Relaxed structures: SbTeI

One point defect at a time was put into SbTeI: Te-on-Sb antisite; Sb-on-I antisite; Sb interstitial. The perfect cell has 36 atoms. Its lattice was held, and the atoms relaxed.

SbTeI (C2/m), relaxed in r2SCAN+D3(BJ):
{"group": "C2/m", "cell": {"a": 13.886, "b": 4.255, "c": 9.377, "beta": 129.12}, "sites": [["I", "4i", 0.0806, 0.5, 0.863], ["Sb", "4i", 0.1314, 0, 0.2558], ["Te", "4i", 0.1772, 0, 0.5961]]}

SbTeI (C2/m), relaxed in rVV10:
{"group": "C2/m", "cell": {"a": 13.803, "b": 4.321, "c": 9.349, "beta": 127.91}, "sites": [["I", "4i", 0.0841, 0.5, 0.8647], ["Sb", "4i", 0.1335, 0, 0.2555], ["Te", "4i", 0.174, 0, 0.5989]]}

A neutral Te-on-Sb antisite in SbTeI (C2/m), 36-atom cell, spin-polarized, relaxed in r2SCAN+D3(BJ):
36
Lattice="1.073 6.3826 7.2689 -1.073 6.3826 -7.2689 -13.8856 0 0.0885" pbc="T T T"
I -9.928 6.383 -6.082
Sb -14.628 6.383 -5.328
Te -12.85 4.251 -4.255
Te -5.896 6.383 -4.335
Te -12.85 8.514 -4.255
Te -9.037 4.26 -2.863
Te -2.118 6.383 -2.943
Te -9.037 8.505 -2.863
Sb -0.338 4.258 -1.864
Sb -0.338 8.507 -1.864
Sb -7.353 2.085 -1.788
Sb -7.168 6.383 -1.803
Sb -7.353 10.68 -1.788
I -4.979 4.22 -1.123
I -4.979 8.546 -1.123
I -11.968 2.141 -0.912
I -11.975 6.383 -0.928
I -11.968 10.624 -0.912
I -1.927 2.141 1.018
I -8.83 4.262 1.023
I -1.922 6.383 0.997
I -8.83 8.503 1.023
I -1.927 10.624 1.018
Sb -6.642 2.125 1.908
Sb -13.559 4.258 1.937
Te -6.489 6.383 1.885
Sb -13.559 8.507 1.937
Sb -6.642 10.64 1.908
Te -4.85 4.328 2.986
Te -11.762 6.383 3.007
Te -4.85 8.437 2.986
Te -1.038 4.266 4.331
Te -1.038 8.499 4.331
Te -8.105 6.383 4.583
Sb 0.752 6.383 5.398
I -3.96 6.383 6.348

A neutral Te-on-Sb antisite in SbTeI (C2/m), 36-atom cell, spin-polarized, relaxed in rVV10 (doubtful):
36
Lattice="1.1356 6.4816 7.3796 -1.1356 6.4816 -7.3796 -13.8033 0 -0.0419" pbc="T T T"
I -9.957 6.482 -6.359
Sb -14.567 6.482 -5.546
Te -12.757 4.317 -4.468
Te -12.757 8.647 -4.468
Te -5.833 6.482 -4.423
Te -9.093 4.335 -2.996
Te -2.178 6.482 -2.972
Te -9.093 8.629 -2.996
Sb -7.353 2.152 -1.872
Sb -0.372 4.318 -1.894
Sb -7.254 6.482 -1.883
Sb -0.372 8.645 -1.894
Sb -7.353 10.812 -1.872
I -4.96 4.284 -1.121
I -4.96 8.679 -1.121
I -11.841 2.163 -1.039
I -11.87 6.482 -1.041
I -11.841 10.8 -1.039
I -1.955 2.17 1.005
I -8.792 4.342 0.97
I -1.958 6.482 0.98
I -8.792 8.621 0.97
I -1.955 10.793 1.005
Sb -13.431 4.325 1.826
Sb -13.431 8.638 1.826
Sb -6.517 2.144 1.87
Te -6.423 6.482 1.899
Sb -6.517 10.819 1.87
Te -11.613 6.482 2.911
Te -4.715 4.35 2.979
Te -4.715 8.613 2.979
Te -1.048 4.33 4.401
Te -1.048 8.634 4.401
Te -8.043 6.482 4.505
Sb 0.76 6.482 5.478
I -3.858 6.482 6.376

A neutral Sb-on-I antisite in SbTeI (C2/m), 36-atom cell, relaxed in r2SCAN+D3(BJ):
36
Lattice="1.073 6.3826 7.2689 -1.073 6.3826 -7.2689 -13.8856 0 0.0885" pbc="T T T"
I -9.889 6.383 -6.271
Sb -0.875 6.383 -4.697
Te -12.8 4.357 -4.326
Te -5.852 6.383 -4.276
Te -12.8 8.408 -4.326
Te -9.053 4.267 -2.933
Te -9.053 8.499 -2.933
Te -2.123 6.383 -1.962
Sb -7.309 2.108 -1.846
Sb -13.93 4.035 -1.804
Sb -7.289 6.383 -1.835
Sb -13.93 8.73 -1.804
Sb -7.309 10.657 -1.846
I -11.842 2.037 -0.998
I -5.078 4.209 -0.959
I -5.078 8.556 -0.959
I -11.842 10.729 -0.998
I -11.878 6.383 -0.8
I -1.95 2.135 0.925
I -1.95 10.63 0.925
I -8.835 4.22 1.05
Sb -2.015 6.383 1.004
I -8.835 8.545 1.05
Sb 0.063 4.421 1.655
Sb 0.063 8.344 1.655
Sb -6.612 6.383 1.85
Sb -6.571 2.118 1.876
Sb -6.571 10.647 1.876
Te -11.866 6.383 2.872
Te -4.828 4.27 2.959
Te -4.828 8.495 2.959
Te -1.049 4.256 4.28
Te -8.012 6.383 4.305
Te -1.049 8.509 4.28
Sb 0.694 6.383 5.285
I -3.976 6.383 6.276

A neutral Sb-on-I antisite in SbTeI (C2/m), 36-atom cell, relaxed in rVV10:
36
Lattice="1.1356 6.4816 7.3796 -1.1356 6.4816 -7.3796 -13.8033 0 -0.0419" pbc="T T T"
I -9.907 6.482 -6.471
Sb -0.939 6.482 -4.816
Te -12.722 4.42 -4.566
Te -12.722 8.543 -4.566
Te -5.786 6.482 -4.389
Te -9.094 4.334 -3.058
Te -9.094 8.629 -3.058
Sb -13.886 4.117 -1.99
Te -2.186 6.482 -1.981
Sb -13.886 8.847 -1.99
Sb -7.335 2.134 -1.949
Sb -7.315 6.482 -1.928
Sb -7.335 10.829 -1.949
I -11.745 2.061 -1.089
I -11.745 10.903 -1.089
I -5.031 4.255 -1.02
I -5.031 8.708 -1.02
I -11.757 6.482 -0.932
I -1.947 2.122 0.929
I -1.947 10.842 0.929
I -8.807 4.269 0.972
I -8.807 8.694 0.972
Sb -2.049 6.482 1.055
Sb 0.103 4.49 1.705
Sb 0.103 8.473 1.705
Sb -6.465 2.145 1.83
Sb -6.521 6.482 1.793
Sb -6.465 10.818 1.83
Te -11.707 6.482 2.791
Te -4.708 4.347 2.933
Te -4.708 8.617 2.933
Te -7.999 6.482 4.276
Te -1.053 4.324 4.378
Te -1.053 8.639 4.378
Sb 0.752 6.482 5.404
I -3.868 6.482 6.337

A neutral Sb interstitial in SbTeI (C2/m), 36-atom cell, relaxed in r2SCAN+D3(BJ):
37
Lattice="1.073 6.3826 7.2689 -1.073 6.3826 -7.2689 -13.8856 0 0.0885" pbc="T T T"
I -9.972 6.383 -6.362
Sb -14.301 6.381 -5.366
Te -5.941 6.384 -4.399
Te -12.7 4.246 -4.257
Te -12.7 8.517 -4.258
Te -1.893 6.382 -3.07
Te -9.117 4.269 -3.029
Te -9.117 8.498 -3.029
Sb -7.376 2.108 -1.961
Sb -7.377 10.66 -1.961
Sb -7.365 6.384 -1.949
Sb -13.956 4.388 -1.751
Sb -13.955 8.374 -1.752
I -5.205 4.12 -1.178
I -5.206 8.647 -1.178
I -11.84 2.168 -0.896
I -11.84 10.596 -0.896
I -11.746 6.381 -0.671
I -2.729 6.384 0.064
I -8.88 4.223 0.904
I -8.88 8.544 0.904
I -1.871 2.181 1.146
I -1.87 10.584 1.146
Sb -6.652 6.384 1.734
Sb -6.662 2.103 1.761
Sb -6.661 10.665 1.761
Sb 0.182 4.425 2.083
Sb 0.184 8.338 2.083
Sb -2.023 6.381 2.737
Te -4.901 4.25 2.842
Te -4.9 8.517 2.842
Te -11.719 6.381 3.162
Te -8.081 6.384 4.152
Te -0.875 4.156 4.686
Te -0.876 8.607 4.686
Sb -12.925 6.381 5.722
I -4.034 6.383 6.224

A neutral Sb interstitial in SbTeI (C2/m), 36-atom cell, relaxed in rVV10:
37
Lattice="1.1356 6.4816 7.3796 -1.1356 6.4816 -7.3796 -13.8033 0 -0.0419" pbc="T T T"
I -10.016 6.482 -6.573
Sb -14.237 6.483 -5.614
Te -12.616 4.302 -4.481
Te -5.881 6.481 -4.528
Te -12.614 8.659 -4.479
Te -1.975 6.481 -3.159
Te -9.148 4.342 -3.133
Te -9.148 8.622 -3.132
Sb -7.381 2.141 -2.057
Sb -7.38 10.822 -2.057
Sb -7.352 6.481 -2.029
Sb -13.905 4.471 -1.92
Sb -13.905 8.492 -1.92
I -5.144 4.187 -1.241
I -5.143 8.777 -1.241
I -11.737 2.215 -1.018
I -11.737 10.748 -1.019
I -11.656 6.48 -0.755
I -2.683 6.482 0.057
I -8.846 4.292 0.833
I -8.846 8.671 0.833
I -1.894 2.195 1.127
I -1.897 10.768 1.126
Sb -6.577 2.117 1.721
Sb -6.571 6.481 1.69
Sb -6.576 10.845 1.721
Sb 0.205 4.491 2.117
Sb 0.206 8.476 2.116
Te -4.788 4.296 2.811
Sb -2.067 6.481 2.816
Te -4.789 8.667 2.812
Te -11.576 6.483 3.056
Te -8.044 6.481 4.155
Te -0.874 4.221 4.788
Te -0.875 8.742 4.787
Sb -12.814 6.482 5.672
I -3.913 6.482 6.309
